Relaxed structures: TiSiO4

In TiSiO4, every Ti atom was replaced by Zr or Hf. Each began in the structure of TiSiO4, and the atoms and the lattice relaxed within its symmetry.

TiSiO4 (F-43m), relaxed in HSE06 (VASP):
{"group": "F-43m", "cell": {"a": 7.87}, "sites": [["O", "16e", 0.1314, 0.1314, 0.1314], ["Si", "4c", 0.25, 0.25, 0.25], ["Ti", "4a", 0, 0, 0]]}

TiSiO4 (F-43m), relaxed in LDA (GPAW):
{"group": "F-43m", "cell": {"a": 7.869}, "sites": [["O", "16e", 0.1309, 0.1309, 0.1309], ["Si", "4c", 0.25, 0.25, 0.25], ["Ti", "4a", 0, 0, 0]]}

TiSiO4 (F-43m), relaxed in mBEEF (VASP):
{"group": "F-43m", "cell": {"a": 7.851}, "sites": [["O", "16e", 0.1314, 0.1314, 0.1314], ["Si", "4c", 0.25, 0.25, 0.25], ["Ti", "4a", 0, 0, 0]]}

ZrSiO4 (F-43m), relaxed in HSE06 (VASP):
{"group": "F-43m", "cell": {"a": 8.226}, "sites": [["O", "16e", 0.1363, 0.1363, 0.1363], ["Si", "4c", 0.25, 0.25, 0.25], ["Zr", "4a", 0, 0, 0]]}

ZrSiO4 (F-43m), relaxed in LDA (GPAW):
{"group": "F-43m", "cell": {"a": 8.182}, "sites": [["O", "16e", 0.1353, 0.1353, 0.1353], ["Si", "4c", 0.25, 0.25, 0.25], ["Zr", "4a", 0, 0, 0]]}

ZrSiO4 (F-43m), relaxed in mBEEF (VASP):
{"group": "F-43m", "cell": {"a": 8.209}, "sites": [["O", "16e", 0.1364, 0.1364, 0.1364], ["Si", "4c", 0.25, 0.25, 0.25], ["Zr", "4a", 0, 0, 0]]}

HfSiO4 (F-43m), relaxed in HSE06 (VASP):
{"group": "F-43m", "cell": {"a": 8.175}, "sites": [["Hf", "4a", 0, 0, 0], ["O", "16e", 0.1357, 0.1357, 0.1357], ["Si", "4c", 0.25, 0.25, 0.25]]}

HfSiO4 (F-43m), relaxed in LDA (GPAW):
{"group": "F-43m", "cell": {"a": 8.175}, "sites": [["Hf", "4a", 0, 0, 0], ["O", "16e", 0.1353, 0.1353, 0.1353], ["Si", "4c", 0.25, 0.25, 0.25]]}

HfSiO4 (F-43m), relaxed in mBEEF (VASP):
{"group": "F-43m", "cell": {"a": 8.145}, "sites": [["Hf", "4a", 0, 0, 0], ["O", "16e", 0.1356, 0.1356, 0.1356], ["Si", "4c", 0.25, 0.25, 0.25]]}

ZrSiO4 (F-43m), held on the lattice of TiSiO4, relaxed in HSE06 (VASP):
{"group": "F-43m", "cell": {"a": 7.87}, "sites": [["O", "16e", 0.1361, 0.1361, 0.1361], ["Si", "4c", 0.25, 0.25, 0.25], ["Zr", "4a", 0, 0, 0]]}

ZrSiO4 (F-43m), held on the lattice of TiSiO4, relaxed in r2SCAN (VASP):
{"group": "F-43m", "cell": {"a": 7.897}, "sites": [["O", "16e", 0.1362, 0.1362, 0.1362], ["Si", "4c", 0.25, 0.25, 0.25], ["Zr", "4a", 0, 0, 0]]}

ZrSiO4 (F-43m), held on the lattice of TiSiO4, relaxed in LDA (GPAW):
{"group": "F-43m", "cell": {"a": 7.869}, "sites": [["O", "16e", 0.1349, 0.1349, 0.1349], ["Si", "4c", 0.25, 0.25, 0.25], ["Zr", "4a", 0, 0, 0]]}

ZrSiO4 (F-43m), held on the lattice of TiSiO4, relaxed in mBEEF (VASP):
{"group": "F-43m", "cell": {"a": 7.851}, "sites": [["O", "16e", 0.1361, 0.1361, 0.1361], ["Si", "4c", 0.25, 0.25, 0.25], ["Zr", "4a", 0, 0, 0]]}
